Relaxed structures: TiCoAgAl

Films of TiCoAgAl with (110) faces were cut to different thicknesses. Each has the bulk's composition, and bare surfaces. The in-plane lattice was held at the bulk's, and all atoms relaxed.

The (110) surface of TiCoAgAl (P4mm), 4.0 Å film, relaxed in r2SCAN:
8
Lattice="7.0136 0 0 0 4.03 0 0 0 15.0088" pbc="T T F"
Al 5.563 0 6.325
Ti 1.266 0 6.431
Ag 3.707 2.015 6.553
Co 6.998 2.015 6.687
Co 6.998 0 8.322
Ag 3.707 0 8.456
Ti 1.266 2.015 8.578
Al 5.563 2.015 8.684

The (110) surface of TiCoAgAl (P4mm), 4.0 Å film, relaxed in PBEsol:
8
Lattice="6.9519 0 0 0 4.0175 0 0 0 15.0088" pbc="T T F"
Ti 1.293 0 6.449
Al 5.493 0 6.357
Ag 3.632 2.009 6.557
Co 0.009 2.009 6.688
Co 0.009 0 8.321
Ag 3.632 0 8.452
Ti 1.293 2.009 8.56
Al 5.493 2.009 8.652

The (110) surface of TiCoAgAl (P4mm), 8.0 Å film, relaxed in r2SCAN:
16
Lattice="7.0136 0 0 0 4.03 0 0 0 19.0265" pbc="T T F"
Ti 1.251 0 6.385
Al 5.545 0 6.404
Ag 3.714 2.015 6.467
Co 6.965 2.015 6.691
Ti 1.475 2.015 8.433
Co 0.001 0 8.507
Ag 3.587 0 8.461
Al 5.517 2.015 8.545
Al 5.517 0 10.482
Co 0.001 2.015 10.519
Ti 1.475 0 10.594
Ag 3.587 2.015 10.565
Co 6.965 0 12.335
Ag 3.714 0 12.559
Ti 1.251 2.015 12.642
Al 5.545 2.015 12.623

The (110) surface of TiCoAgAl (P4mm), 8.0 Å film, relaxed in PBEsol:
16
Lattice="6.9519 0 0 0 4.0175 0 0 0 19.0265" pbc="T T F"
Ti 1.267 0 6.443
Al 5.487 0 6.382
Ag 3.662 2.009 6.482
Co 6.909 2.009 6.697
Ag 3.564 0 8.465
Co 6.941 0 8.499
Ti 1.471 2.009 8.46
Al 5.457 2.009 8.541
Al 5.457 0 10.485
Co 6.941 2.009 10.528
Ti 1.471 0 10.567
Ag 3.564 2.009 10.561
Co 6.909 0 12.329
Ag 3.662 0 12.545
Ti 1.267 2.009 12.583
Al 5.487 2.009 12.644

The (110) surface of TiCoAgAl (P4mm), 12.1 Å film, relaxed in r2SCAN:
24
Lattice="7.0136 0 0 0 4.03 0 0 0 23.0442" pbc="T T F"
Al 5.564 0 6.368
Ag 3.707 2.015 6.424
Ti 1.268 0 6.453
Co 6.976 2.015 6.702
Ag 3.609 0 8.395
Co 6.973 0 8.523
Ti 1.483 2.015 8.467
Al 5.511 2.015 8.518
Ti 1.469 0 10.516
Al 5.502 0 10.508
Ag 3.627 2.015 10.481
Co 6.913 2.015 10.54
Co 6.913 0 12.504
Ti 1.469 2.015 12.528
Al 5.502 2.015 12.536
Ag 3.627 0 12.563
Al 5.511 0 14.526
Co 6.973 2.015 14.521
Ti 1.483 0 14.577
Ag 3.609 2.015 14.65
Co 6.976 0 16.342
Ag 3.707 0 16.621
Ti 1.268 2.015 16.591
Al 5.564 2.015 16.676

The (110) surface of TiCoAgAl (P4mm), 12.1 Å film, relaxed in PBEsol:
24
Lattice="6.9519 0 0 0 4.0175 0 0 0 23.0442" pbc="T T F"
Al 5.503 0 6.363
Ti 1.282 0 6.504
Ag 3.66 2.009 6.46
Co 6.911 2.009 6.709
Ag 3.583 0 8.421
Co 6.912 0 8.52
Ti 1.477 2.009 8.483
Al 5.454 2.009 8.53
Ti 1.456 0 10.51
Al 5.449 0 10.514
Ag 3.583 2.009 10.492
Co 6.87 2.009 10.543
Co 6.87 0 12.501
Ti 1.456 2.009 12.534
Al 5.449 2.009 12.53
Ag 3.583 0 12.553
Al 5.454 0 14.514
Co 6.912 2.009 14.524
Ti 1.477 0 14.562
Ag 3.583 2.009 14.623
Co 6.911 0 16.335
Ti 1.282 2.009 16.541
Ag 3.66 0 16.584
Al 5.503 2.009 16.681

The (110) surface of TiCoAgAl (P4mm), 16.1 Å film, relaxed in r2SCAN:
32
Lattice="7.0136 0 0 0 4.03 0 0 0 27.0619" pbc="T T F"
Ti 1.268 0 6.405
Al 5.563 0 6.373
Ag 3.706 2.015 6.422
Co 6.984 2.015 6.688
Ag 3.585 0 8.388
Ti 1.475 2.015 8.444
Co 7.001 0 8.516
Al 5.514 2.015 8.507
Ti 1.449 0 10.546
Al 5.505 0 10.486
Ag 3.617 2.015 10.462
Co 6.923 2.015 10.524
Ag 3.643 0 12.51
Co 6.91 0 12.513
Ti 1.48 2.015 12.55
Al 5.515 2.015 12.517
Ti 1.48 0 14.512
Al 5.515 0 14.545
Co 6.91 2.015 14.549
Ag 3.643 2.015 14.552
Co 6.923 0 16.538
Ti 1.449 2.015 16.516
Ag 3.617 0 16.6
Al 5.505 2.015 16.576
Co 7.001 2.015 18.546
Ti 1.475 0 18.618
Al 5.514 0 18.555
Ag 3.585 2.015 18.674
Co 6.984 0 20.374
Ag 3.706 0 20.639
Ti 1.268 2.015 20.657
Al 5.563 2.015 20.689

The (110) surface of TiCoAgAl (P4mm), 16.1 Å film, relaxed in PBEsol:
32
Lattice="6.9519 0 0 0 4.0175 0 0 0 27.0619" pbc="T T F"
Al 5.505 0 6.371
Ti 1.284 0 6.493
Ag 3.663 2.009 6.467
Co 6.916 2.009 6.71
Ag 3.575 0 8.427
Co 6.921 0 8.524
Ti 1.478 2.009 8.477
Al 5.457 2.009 8.531
Ti 1.446 0 10.521
Al 5.455 0 10.512
Ag 3.58 2.009 10.488
Co 6.869 2.009 10.543
Ag 3.584 0 12.519
Co 6.873 0 12.523
Ti 1.455 2.009 12.533
Al 5.456 2.009 12.528
Ti 1.455 0 14.529
Al 5.456 0 14.534
Ag 3.584 2.009 14.543
Co 6.873 2.009 14.539
Co 6.869 0 16.519
Ti 1.446 2.009 16.541
Al 5.455 2.009 16.55
Ag 3.58 0 16.574
Al 5.457 0 18.531
Co 6.921 2.009 18.538
Ti 1.478 0 18.585
Ag 3.575 2.009 18.635
Co 6.916 0 20.352
Ag 3.663 0 20.595
Ti 1.284 2.009 20.569
Al 5.505 2.009 20.691
